Computed properties of GdLaCo4 (F-43m)

GdLaCo4 was modelled from GdLaPt4 (F-43m; itself made from GdPt2 by substitution) by replacing Pt by Co.

How was it computed?
PBEsol: plane-wave DFT (VASP), gave the structure
PET-OMat-S: machine-learned potential, relaxed for itself

Computing times, on virtual CPUs of a shared server
Method | k-points | One run
PBEsol (VASP) | 9×9×9 | 7.2 min on 16 CPUs
PET-OMat-S | n/a | under 1 s on 1 CPU
One run is the wall time to compute the 6-atom cell from scratch, at fixed geometry with those k-points, plus any analysis of its bands, orbitals and charges, which differs between methods.

PBEsol: Without U the 4f levels lie too near the Fermi level. The spins were started parallel, and another order may lie lower.

Where are the atoms?
data_GdLaCo4
_symmetry_space_group_name_H-M 'F-43m'
_symmetry_Int_Tables_number 216
_cell_length_a 7.082
_cell_length_b 7.082
_cell_length_c 7.082
_cell_angle_alpha 90
_cell_angle_beta 90
_cell_angle_gamma 90
loop_
_atom_site_label
_atom_site_fract_x
_atom_site_fract_y
_atom_site_fract_z
La1 0 0 0
Gd1 0.25 0.25 0.75
Co1 0.1247 0.1247 0.3753

What does the calculation predict?
Formation energy (eV/atom): PET-OMat-S gives −0.068
Volume per atom (Å³): PET-OMat-S gives 15.71
Bulk modulus (GPa): PET-OMat-S gives 94

What is known of its stability?
At 0 K, PET-OMat-S finds no imaginary vibration in a supercell of 48 atoms.